Crystal record: MgLa2Ga3 (P4/mmm)

MgLa2Ga3 was modelled from CaLa2Ga3 (P4/mmm) by replacing Ca by Sr, then replacing Sr by Mg.

PBEsol: plane-wave DFT, gave the structure
HSE06: hybrid DFT, relaxed for itself
PET-OMat-S: machine-learned potential, relaxed for itself

Computing times, on virtual CPUs of a shared AMD EPYC server
Method | k-points | One run
PBEsol | 10×10×4 | 38 s on 1 CPU
r2SCAN | 10×10×4 | 49 s on 1 CPU
HSE06 | 8×8×3 | 74 s on 4 CPUs
PET-OMat-S | n/a | under 1 s on 1 CPU
One run is the wall time to compute the 6-atom cell from scratch, at fixed geometry with those k-points, plus any analysis of its bands, orbitals and charges, which differs between methods.

HSE06 tends to make a metal's bands too wide and its moments too large, so a GGA is often nearer to measurement. The density of states is a broadened average over interpolated bands, and can be 20% or more from the value at the Fermi level itself.

data_MgLa2Ga3
_symmetry_space_group_name_H-M 'P4/mmm'
_symmetry_Int_Tables_number 123
_cell_length_a 3.475
_cell_length_b 3.475
_cell_length_c 11.343
_cell_angle_alpha 90
_cell_angle_beta 90
_cell_angle_gamma 90
loop_
_atom_site_label
_atom_site_fract_x
_atom_site_fract_y
_atom_site_fract_z
Mg1 0 0 0
Ga1 0.5 0.5 0.5
Ga2 0.5 0.5 0.1293
La1 0 0 0.3183

At 0 K, PBEsol finds no imaginary vibration at the zone centre, though PET-OMat-S finds it unstable, with imaginary vibration in a supercell of 24 atoms (down to 26i cm⁻¹).

Formation energy (eV/atom): PBEsol gives −0.448, HSE06 gives −0.478, PET-OMat-S gives −0.438
Volume per atom (Å³): PBEsol gives 22.83, HSE06 gives 23.96, PET-OMat-S gives 24.07
Bulk modulus (GPa): PBEsol gives 57, HSE06 gives 54, PET-OMat-S gives 50
Density of states at E_F (states/eV per atom): PBEsol gives 0.66, HSE06 gives 0.48
Shear modulus (GPa): PBEsol gives 29, HSE06 gives 32, PET-OMat-S gives 26
Highest phonon at Γ (cm⁻¹): PBEsol gives 216, HSE06 gives 213, PET-OMat-S gives 203

It has no band gap in PBEsol, and the states at the Fermi level are mainly La d and Ga p. It has none in HSE06 either.